Relaxed structures: BiInH6

One point defect at a time was put into BiInH6: H vacancy (next to 2 In); Bi vacancy; Li interstitial. The perfect cell has 32 atoms. Its lattice was held, and the atoms relaxed.

BiInH6 (P4/mmm), relaxed in PBEsol (VASP):
{"group": "P4/mmm", "cell": {"a": 5.664, "c": 3.982}, "sites": [["Bi", "1a", 0, 0, 0], ["H", "1b", 0, 0, 0.5], ["H", "1d", 0.5, 0.5, 0.5], ["H", "4j", 0.2588, 0.2588, 0], ["In", "1c", 0.5, 0.5, 0]]}

A neutral H vacancy (next to 2 In) in BiInH6 (P4/mmm), 32-atom cell, relaxed in PBEsol (VASP):
{"group": "I4/mmm", "cell": {"a": 8.01, "c": 15.928}, "sites": [["Bi", "8g", 0, 0.5, 0.1244], ["H", "2a", 0, 0, 0], ["H", "4c", 0, 0.5, 0], ["H", "4d", 0, 0.5, 0.25], ["H", "4e", 0, 0, 0.2451], ["H", "16n", 0, 0.2372, 0.3807], ["H", "16n", 0, 0.24, 0.124], ["In", "4e", 0, 0, 0.1194], ["In", "4e", 0, 0, 0.3602]]}

A neutral Bi vacancy in BiInH6 (P4/mmm), 32-atom cell, relaxed in PBEsol (VASP):
{"group": "I4/mmm", "cell": {"a": 8.01, "c": 15.928}, "sites": [["Bi", "2a", 0, 0, 0], ["Bi", "4e", 0, 0, 0.2563], ["H", "4e", 0, 0, 0.1194], ["H", "4e", 0, 0, 0.3706], ["H", "8g", 0, 0.5, 0.1332], ["H", "8i", 0, 0.2478, 0], ["H", "8j", 0, 0.286, 0.5], ["H", "16n", 0, 0.2552, 0.2525], ["In", "4c", 0, 0.5, 0], ["In", "4d", 0, 0.5, 0.25]]}

A neutral Li interstitial in BiInH6 (P4/mmm), 32-atom cell, relaxed in PBEsol (VASP):
{"group": "Fmmm", "cell": {"a": 11.328, "b": 11.328, "c": 15.928}, "sites": [["Bi", "16m", 0, 0.2458, 0.1235], ["H", "8c", 0, 0.25, 0.25], ["H", "8d", 0.25, 0, 0.25], ["H", "8g", 0.189, 0, 0], ["H", "8h", 0, 0.178, 0], ["H", "32p", 0.1108, 0.1151, 0.1363], ["H", "32p", 0.1588, 0.1293, 0.3898], ["In", "16n", 0.2477, 0, 0.1246], ["Li", "4a", 0, 0, 0]]}
